Relaxed structures: Ta2W3S10

Sheets with different numbers of layers were taken from layered Ta2W3S10, stacked as in the bulk. Each sheet stands free in vacuum, and its atoms and in-plane lattice relaxed.

Ta2W3S10 (Cm), relaxed in rVV10:
{"group": "Cm", "cell": {"a": 12.366, "b": 3.283, "c": 14.617, "beta": 105.85}, "sites": [["S", "2a", 0.0493, 0.5, 0.3513], ["S", "2a", 0.0872, 0.5, 0.9167], ["S", "2a", 0.1466, 0, 0.5497], ["S", "2a", 0.1865, 0, 0.1125], ["S", "2a", 0.2505, 0.5, 0.7535], ["S", "2a", 0.2869, 0.5, 0.317], ["S", "2a", 0.3484, 0, 0.9505], ["S", "2a", 0.3882, 0, 0.5149], ["S", "2a", 0.4448, 0.5, 0.1472], ["S", "2a", 0.4886, 0.5, 0.7194], ["Ta", "2a", 0.0993, 0.5, 0.1974], ["Ta", "2a", 0.3008, 0.5, 0.5992], ["W", "2a", 0.2014, 0, 0.4009], ["W", "2a", 0.4025, 0, 0.8026], ["W", "2a", 0.4999, 0.5, 0.9984]]}

A sheet of Ta2W3S10 (Cm), 1 layer, relaxed in r2SCAN+D3(BJ):
15
Lattice="3.2463 0 0 -1.6232 14.0659 0 0 0 16.1708" pbc="T T F"
S 0 1.824 6.527
S 0 7.489 6.527
S 0 13.136 6.548
S 1.623 4.704 6.555
S 1.623 10.366 6.552
Ta 1.623 2.772 8.086
W 0 5.643 8.086
Ta 1.623 8.426 8.086
W 0 11.296 8.086
W 1.623 14.043 8.086
S 0 1.824 9.644
S 1.623 4.704 9.616
S 0 7.489 9.644
S 1.623 10.366 9.619
S 0 13.136 9.623

A sheet of Ta2W3S10 (Cm), 1 layer, relaxed in rVV10:
15
Lattice="3.2856 0 0 -1.6428 14.2365 0 0 0 16.1708" pbc="T T F"
S 0 1.848 6.504
S 1.643 4.76 6.53
S 0 7.58 6.505
S 1.643 10.489 6.527
S 0 13.294 6.524
Ta 1.643 2.809 8.086
W 0 5.709 8.086
Ta 1.643 8.531 8.086
W 0 11.431 8.086
W 1.643 14.214 8.086
S 1.643 4.76 9.641
S 1.643 10.49 9.644
S 0 13.294 9.647
S 0 1.848 9.667
S 0 7.58 9.667

A sheet of Ta2W3S10 (Cm), 2 layers, relaxed in r2SCAN+D3(BJ):
30
Lattice="3.2423 0 0 -1.6212 14.0528 0 0 0 22.2793" pbc="T T F"
S 0 1.816 6.535
S 0 7.48 6.54
S 1.621 4.699 6.565
S 1.621 10.356 6.569
S 0 13.119 6.564
Ta 1.621 2.768 8.095
W 0 5.634 8.101
Ta 1.621 8.418 8.1
W 0 11.282 8.109
W 1.621 14.028 8.103
S 1.621 4.693 9.627
S 1.621 10.349 9.637
S 0 13.123 9.64
S 0 1.824 9.652
S 0 7.478 9.656
S 0 0.012 12.639
S 1.621 2.769 12.624
S 1.621 8.426 12.627
S 0 11.293 12.647
S 0 5.641 12.652
W 1.621 0.919 14.173
Ta 0 3.712 14.179
W 1.621 6.58 14.178
Ta 0 9.361 14.182
W 1.621 12.227 14.174
S 0 0.013 15.715
S 1.621 2.761 15.742
S 0 5.642 15.713
S 1.621 8.423 15.745
S 0 11.301 15.714

A sheet of Ta2W3S10 (Cm), 2 layers, relaxed in rVV10:
30
Lattice="3.2838 0 0 -1.6419 14.2321 0 0 0 22.2793" pbc="T T F"
S 0 1.842 6.492
S 1.642 4.759 6.521
S 0 7.577 6.497
S 1.642 10.488 6.525
S 0 13.287 6.521
Ta 1.642 2.808 8.075
W 0 5.705 8.083
Ta 1.642 8.529 8.081
W 0 11.426 8.09
W 1.642 14.208 8.084
S 1.642 4.753 9.634
S 1.642 10.48 9.644
S 0 13.292 9.646
S 0 1.851 9.657
S 0 7.576 9.66
S 0 0.009 12.633
S 1.642 2.805 12.619
S 0 5.71 12.645
S 1.642 8.533 12.622
S 0 11.433 12.641
W 1.642 0.93 14.192
Ta 0 3.761 14.199
W 1.642 6.661 14.197
Ta 0 9.482 14.202
W 1.642 12.379 14.192
S 0 0.011 15.758
S 1.642 2.797 15.784
S 0 5.712 15.757
S 1.642 8.529 15.787
S 0 11.442 15.758
